Relaxed structures: MgHfPd2

In MgHfPd2, every Pd atom was replaced by Ag, Pt or Au. Each began in the structure of MgHfPd2, and the atoms and the lattice relaxed within its symmetry.

MgHfPd2 (Fm-3m), relaxed in SCAN+rVV10 (VASP):
{"group": "Fm-3m", "cell": {"a": 6.408}, "sites": [["Hf", "4b", 0, 0, 0.5], ["Mg", "4a", 0, 0, 0], ["Pd", "8c", 0.25, 0.25, 0.25]]}

MgHfPd2 (Fm-3m), relaxed in LAK (VASP):
{"group": "Fm-3m", "cell": {"a": 6.565}, "sites": [["Hf", "4b", 0, 0, 0.5], ["Mg", "4a", 0, 0, 0], ["Pd", "8c", 0.25, 0.25, 0.25]]}

MgHfPd2 (Fm-3m), relaxed in HSE06 (VASP):
{"group": "Fm-3m", "cell": {"a": 6.47}, "sites": [["Hf", "4b", 0, 0, 0.5], ["Mg", "4a", 0, 0, 0], ["Pd", "8c", 0.25, 0.25, 0.25]]}

MgHfAg2 (Fm-3m), relaxed in PBEsol (VASP):
{"group": "Fm-3m", "cell": {"a": 6.619}, "sites": [["Ag", "8c", 0.25, 0.25, 0.25], ["Hf", "4b", 0, 0, 0.5], ["Mg", "4a", 0, 0, 0]]}

MgHfAg2 (Fm-3m), relaxed in LDA (Quantum ESPRESSO):
{"group": "Fm-3m", "cell": {"a": 6.549}, "sites": [["Ag", "8c", 0.25, 0.25, 0.25], ["Hf", "4b", 0, 0, 0.5], ["Mg", "4a", 0, 0, 0]]}

MgHfAg2 (Fm-3m), relaxed in SCAN+rVV10 (VASP):
{"group": "Fm-3m", "cell": {"a": 6.594}, "sites": [["Ag", "8c", 0.25, 0.25, 0.25], ["Hf", "4b", 0, 0, 0.5], ["Mg", "4a", 0, 0, 0]]}

MgHfAg2 (Fm-3m), relaxed in LAK (VASP):
{"group": "Fm-3m", "cell": {"a": 6.785}, "sites": [["Ag", "8c", 0.25, 0.25, 0.25], ["Hf", "4b", 0, 0, 0.5], ["Mg", "4a", 0, 0, 0]]}

MgHfAg2 (Fm-3m), relaxed in HSE06 (VASP):
{"group": "Fm-3m", "cell": {"a": 6.683}, "sites": [["Ag", "8c", 0.25, 0.25, 0.25], ["Hf", "4b", 0, 0, 0.5], ["Mg", "4a", 0, 0, 0]]}

MgHfPt2 (Fm-3m), relaxed in r2SCAN (VASP):
{"group": "Fm-3m", "cell": {"a": 6.469}, "sites": [["Hf", "4b", 0, 0, 0.5], ["Mg", "4a", 0, 0, 0], ["Pt", "8c", 0.25, 0.25, 0.25]]}

MgHfPt2 (Fm-3m), relaxed in PBEsol (VASP):
{"group": "Fm-3m", "cell": {"a": 6.442}, "sites": [["Hf", "4b", 0, 0, 0.5], ["Mg", "4a", 0, 0, 0], ["Pt", "8c", 0.25, 0.25, 0.25]]}

MgHfPt2 (Fm-3m), relaxed in LDA (Quantum ESPRESSO):
{"group": "Fm-3m", "cell": {"a": 6.39}, "sites": [["Hf", "4b", 0, 0, 0.5], ["Mg", "4a", 0, 0, 0], ["Pt", "8c", 0.25, 0.25, 0.25]]}

MgHfPt2 (Fm-3m), relaxed in SCAN+rVV10 (VASP):
{"group": "Fm-3m", "cell": {"a": 6.392}, "sites": [["Hf", "4b", 0, 0, 0.5], ["Mg", "4a", 0, 0, 0], ["Pt", "8c", 0.25, 0.25, 0.25]]}

MgHfPt2 (Fm-3m), relaxed in LAK (VASP):
{"group": "Fm-3m", "cell": {"a": 6.524}, "sites": [["Hf", "4b", 0, 0, 0.5], ["Mg", "4a", 0, 0, 0], ["Pt", "8c", 0.25, 0.25, 0.25]]}

MgHfPt2 (Fm-3m), relaxed in HSE06 (VASP):
{"group": "Fm-3m", "cell": {"a": 6.463}, "sites": [["Hf", "4b", 0, 0, 0.5], ["Mg", "4a", 0, 0, 0], ["Pt", "8c", 0.25, 0.25, 0.25]]}

MgHfAu2 (Fm-3m), relaxed in r2SCAN (VASP):
{"group": "Fm-3m", "cell": {"a": 6.637}, "sites": [["Au", "8c", 0.25, 0.25, 0.25], ["Hf", "4b", 0, 0, 0.5], ["Mg", "4a", 0, 0, 0]]}

MgHfAu2 (Fm-3m), relaxed in PBEsol (VASP):
{"group": "Fm-3m", "cell": {"a": 6.603}, "sites": [["Au", "8c", 0.25, 0.25, 0.25], ["Hf", "4b", 0, 0, 0.5], ["Mg", "4a", 0, 0, 0]]}

MgHfAu2 (Fm-3m), relaxed in LDA (Quantum ESPRESSO):
{"group": "Fm-3m", "cell": {"a": 6.545}, "sites": [["Au", "8c", 0.25, 0.25, 0.25], ["Hf", "4b", 0, 0, 0.5], ["Mg", "4a", 0, 0, 0]]}

MgHfAu2 (Fm-3m), relaxed in SCAN+rVV10 (VASP):
{"group": "Fm-3m", "cell": {"a": 6.558}, "sites": [["Au", "8c", 0.25, 0.25, 0.25], ["Hf", "4b", 0, 0, 0.5], ["Mg", "4a", 0, 0, 0]]}

MgHfAu2 (Fm-3m), relaxed in LAK (VASP):
{"group": "Fm-3m", "cell": {"a": 6.715}, "sites": [["Au", "8c", 0.25, 0.25, 0.25], ["Hf", "4b", 0, 0, 0.5], ["Mg", "4a", 0, 0, 0]]}

MgHfAu2 (Fm-3m), relaxed in HSE06 (VASP):
{"group": "Fm-3m", "cell": {"a": 6.646}, "sites": [["Au", "8c", 0.25, 0.25, 0.25], ["Hf", "4b", 0, 0, 0.5], ["Mg", "4a", 0, 0, 0]]}

MgHfAu2 (Fm-3m), held on the lattice of MgHfPd2, relaxed in r2SCAN (VASP):
{"group": "Fm-3m", "cell": {"a": 6.467}, "sites": [["Au", "8c", 0.25, 0.25, 0.25], ["Hf", "4b", 0, 0, 0.5], ["Mg", "4a", 0, 0, 0]]}

MgHfAu2 (Fm-3m), held on the lattice of MgHfPd2, relaxed in PBEsol (VASP):
{"group": "Fm-3m", "cell": {"a": 6.433}, "sites": [["Au", "8c", 0.25, 0.25, 0.25], ["Hf", "4b", 0, 0, 0.5], ["Mg", "4a", 0, 0, 0]]}

MgHfAu2 (Fm-3m), held on the lattice of MgHfPd2, relaxed in LDA (Quantum ESPRESSO):
{"group": "Fm-3m", "cell": {"a": 6.373}, "sites": [["Au", "8c", 0.25, 0.25, 0.25], ["Hf", "4b", 0, 0, 0.5], ["Mg", "4a", 0, 0, 0]]}

MgHfAu2 (Fm-3m), held on the lattice of MgHfPd2, relaxed in SCAN+rVV10 (VASP):
{"group": "Fm-3m", "cell": {"a": 6.408}, "sites": [["Au", "8c", 0.25, 0.25, 0.25], ["Hf", "4b", 0, 0, 0.5], ["Mg", "4a", 0, 0, 0]]}

MgHfAu2 (Fm-3m), held on the lattice of MgHfPd2, relaxed in LAK (VASP):
{"group": "Fm-3m", "cell": {"a": 6.565}, "sites": [["Au", "8c", 0.25, 0.25, 0.25], ["Hf", "4b", 0, 0, 0.5], ["Mg", "4a", 0, 0, 0]]}

MgHfAu2 (Fm-3m), held on the lattice of MgHfPd2, relaxed in HSE06 (VASP):
{"group": "Fm-3m", "cell": {"a": 6.47}, "sites": [["Au", "8c", 0.25, 0.25, 0.25], ["Hf", "4b", 0, 0, 0.5], ["Mg", "4a", 0, 0, 0]]}
